Relaxed structures: Sc6HgAlC2

Biaxial strain was applied to Sc6HgAlC2 in the (001) plane. Positive strain is tensile. The atoms and the rest of the lattice relaxed, so that the only stress is the imposed one.

Sc6HgAlC2 (P4/mmm), relaxed in PBEsol (Quantum ESPRESSO):
{"group": "P4/mmm", "cell": {"a": 4.461, "c": 8.99}, "sites": [["Al", "1b", 0, 0, 0.5], ["C", "2h", 0.5, 0.5, 0.2508], ["Hg", "1a", 0, 0, 0], ["Sc", "1c", 0.5, 0.5, 0], ["Sc", "1d", 0.5, 0.5, 0.5], ["Sc", "4i", 0, 0.5, 0.2521]]}

Sc6HgAlC2 (P4/mmm), -0.75% biaxial strain in the (001) plane, relaxed in PBEsol (Quantum ESPRESSO):
{"group": "P4/mmm", "cell": {"a": 4.427, "c": 9.023}, "sites": [["Al", "1b", 0, 0, 0.5], ["C", "2h", 0.5, 0.5, 0.2509], ["Hg", "1a", 0, 0, 0], ["Sc", "1c", 0.5, 0.5, 0], ["Sc", "1d", 0.5, 0.5, 0.5], ["Sc", "4i", 0, 0.5, 0.2525]]}

Sc6HgAlC2 (P4/mmm), -1.5% biaxial strain in the (001) plane, relaxed in PBEsol (Quantum ESPRESSO):
{"group": "P4/mmm", "cell": {"a": 4.394, "c": 9.053}, "sites": [["Al", "1b", 0, 0, 0.5], ["C", "2h", 0.5, 0.5, 0.251], ["Hg", "1a", 0, 0, 0], ["Sc", "1c", 0.5, 0.5, 0], ["Sc", "1d", 0.5, 0.5, 0.5], ["Sc", "4i", 0, 0.5, 0.2527]]}

Sc6HgAlC2 (P4/mmm), -2.25% biaxial strain in the (001) plane, relaxed in PBEsol (Quantum ESPRESSO):
{"group": "P4/mmm", "cell": {"a": 4.36, "c": 9.083}, "sites": [["Al", "1b", 0, 0, 0.5], ["C", "2h", 0.5, 0.5, 0.2511], ["Hg", "1a", 0, 0, 0], ["Sc", "1c", 0.5, 0.5, 0], ["Sc", "1d", 0.5, 0.5, 0.5], ["Sc", "4i", 0, 0.5, 0.2529]]}

Sc6HgAlC2 (P4/mmm), -2.25% biaxial strain in the (001) plane, other dimensions held, relaxed in PBEsol (Quantum ESPRESSO):
{"group": "P4/mmm", "cell": {"a": 4.36, "c": 8.989}, "sites": [["Al", "1b", 0, 0, 0.5], ["C", "2h", 0.5, 0.5, 0.251], ["Hg", "1a", 0, 0, 0], ["Sc", "1c", 0.5, 0.5, 0], ["Sc", "1d", 0.5, 0.5, 0.5], ["Sc", "4i", 0, 0.5, 0.2526]]}
